BeHgGe2N4 (C222)

This crystal was derived from BeCN2 (I-4m2) by replacing 50% of the Be by Mg in an ordered pattern, then replacing Mg by Hg, then replacing C by Ge.

Structure relaxed by r2SCAN in the program VASP. Relaxed separately: PBEsol (VASP) and the machine-learned potential PET-MAD-S 1.6.

Computing times, on virtual CPUs of a shared AMD EPYC server
Method | k-points | One run
r2SCAN (VASP) | 9×9×7 | not given
r2SCAN (GPAW) | 9×9×7 | 7.2 min on 8 CPUs
PBEsol (VASP) | 9×9×7 | not given
LAK (VASP) | 9×9×7 | not given
mBEEF (VASP) | 9×9×7 | not given
HSE06 (VASP) | 8×8×6 | not given
PET-MAD-S 1.6 | n/a | under 1 s on 1 CPU
One run is the wall time to compute the 8-atom cell from scratch, at fixed geometry with those k-points, plus any analysis of its bands, orbitals and charges, which differs between methods. HSE06 (VASP) takes its exact exchange from every second k-point along each axis.

A machine-learned potential finds that this structure, once disturbed, distorts and gains at least 602 meV per atom. The density of states is a broadened average over interpolated bands, and can be 20% or more from the value at the Fermi level itself.

{"space_group": "C222 (No. 21)", "abc_angstrom": [5.002, 10.5, 4.919], "angles": [90, 90, 90], "sites": [["Hg", "2a", 0, 0, 0], ["Be", "2c", 0, 0.5, 0.5], ["Ge", "4k", 0.25, 0.25, 0.3305], ["N", "8l", 0.3068, 0.0923, 0.2817]]}

Property | Method and value
Formation energy (eV/atom) | r2SCAN gives 0.668, PBEsol gives 0.621, PET-MAD-S 1.6 gives 0.646
Volume per atom (Å³) | r2SCAN gives 16.15, PBEsol gives 15.77, PET-MAD-S 1.6 gives 16.19
Density of states at E_F (states/eV per atom) | r2SCAN gives 0.13, PBEsol gives 0.16

It has no band gap in r2SCAN, and the states at the Fermi level are mainly N p. In GPAW, r2SCAN gives a formation energy of 0.736 eV/atom.

At 0 K, PET-MAD-S 1.6 finds it unstable, with imaginary vibration at the zone centre (down to 76i cm⁻¹). In r2SCAN it is unstable against its elements.